Relaxed structures: TaS2

A uniaxial stress strained TaS2 along [1-100]. Positive strain is tensile. The atoms and the rest of the lattice relaxed, so that the only stress is the imposed one.

TaS2 (R3m), -1% uniaxial strain along [1-100], relaxed in r2SCAN+D3(BJ) (VASP):
{"group": "Cm", "cell": {"a": 5.695, "b": 3.333, "c": 6.402, "beta": 107.49}, "sites": [["S", "2a", 0.2477, 0, 0.7456], ["S", "2a", 0.4197, 0, 0.2549], ["Ta", "2a", 0.4994, 0.5, 0.9999]]}

TaS2 (R3m), -1% uniaxial strain along [1-100], relaxed in rev-vdW-DF2 (VASP):
{"group": "Cm", "cell": {"a": 5.689, "b": 3.329, "c": 6.378, "beta": 107.54}, "sites": [["S", "2a", 0.0789, 0.5, 0.7411], ["S", "2a", 0.2536, 0.5, 0.2584], ["Ta", "2a", 0.0007, 0, 0.0001]]}

TaS2 (R3m), -0.5% uniaxial strain along [1-100], relaxed in r2SCAN+D3(BJ) (VASP):
{"group": "Cm", "cell": {"a": 5.724, "b": 3.327, "c": 6.399, "beta": 107.45}, "sites": [["S", "2a", 0.2482, 0, 0.7457], ["S", "2a", 0.4189, 0, 0.2547], ["Ta", "2a", 0.4997, 0.5, 0.9999]]}

TaS2 (R3m), -0.5% uniaxial strain along [1-100], relaxed in rev-vdW-DF2 (VASP):
{"group": "Cm", "cell": {"a": 5.717, "b": 3.323, "c": 6.373, "beta": 107.51}, "sites": [["S", "2a", 0.2469, 0, 0.7417], ["S", "2a", 0.4202, 0, 0.2588], ["Ta", "2a", 0.4997, 0.5, 0.9999]]}

TaS2 (R3m), +0.5% uniaxial strain along [1-100], relaxed in r2SCAN+D3(BJ) (VASP):
{"group": "Cm", "cell": {"a": 5.781, "b": 3.316, "c": 6.394, "beta": 107.44}, "sites": [["S", "2a", 0.249, 0, 0.7461], ["S", "2a", 0.4175, 0, 0.2544], ["Ta", "2a", 0.0002, 0, 0.9999]]}

TaS2 (R3m), +0.5% uniaxial strain along [1-100], relaxed in rev-vdW-DF2 (VASP):
{"group": "Cm", "cell": {"a": 5.775, "b": 3.312, "c": 6.37, "beta": 107.48}, "sites": [["S", "2a", 0.2477, 0, 0.7422], ["S", "2a", 0.4188, 0, 0.2583], ["Ta", "2a", 0.0002, 0, 0.9999]]}

TaS2 (R3m), +1% uniaxial strain along [1-100], relaxed in r2SCAN+D3(BJ) (VASP):
{"group": "Cm", "cell": {"a": 5.81, "b": 3.311, "c": 6.391, "beta": 107.46}, "sites": [["S", "2a", 0.2493, 0, 0.7462], ["S", "2a", 0.417, 0, 0.2542], ["Ta", "2a", 0.0005, 0, 0.9999]]}

TaS2 (R3m), +1% uniaxial strain along [1-100], relaxed in rev-vdW-DF2 (VASP):
{"group": "Cm", "cell": {"a": 5.804, "b": 3.307, "c": 6.365, "beta": 107.48}, "sites": [["S", "2a", 0.2481, 0, 0.7423], ["S", "2a", 0.4182, 0, 0.2582], ["Ta", "2a", 0.0005, 0, 0.9999]]}

TaS2 (R3m), +1% uniaxial strain along [1-100], other dimensions held, relaxed in r2SCAN+D3(BJ) (VASP):
{"group": "Cm", "cell": {"a": 5.81, "b": 3.321, "c": 6.402, "beta": 107.61}, "sites": [["S", "2a", 0.0823, 0.5, 0.7462], ["S", "2a", 0.2512, 0.5, 0.2533], ["Ta", "2a", 0.4996, 0.5, 0.0001]]}

TaS2 (R3m), +1% uniaxial strain along [1-100], other dimensions held, relaxed in rev-vdW-DF2 (VASP):
{"group": "Cm", "cell": {"a": 5.804, "b": 3.317, "c": 6.377, "beta": 107.66}, "sites": [["S", "2a", 0.2474, 0, 0.7428], ["S", "2a", 0.419, 0, 0.2577], ["Ta", "2a", 0.0004, 0, 0.9999]]}
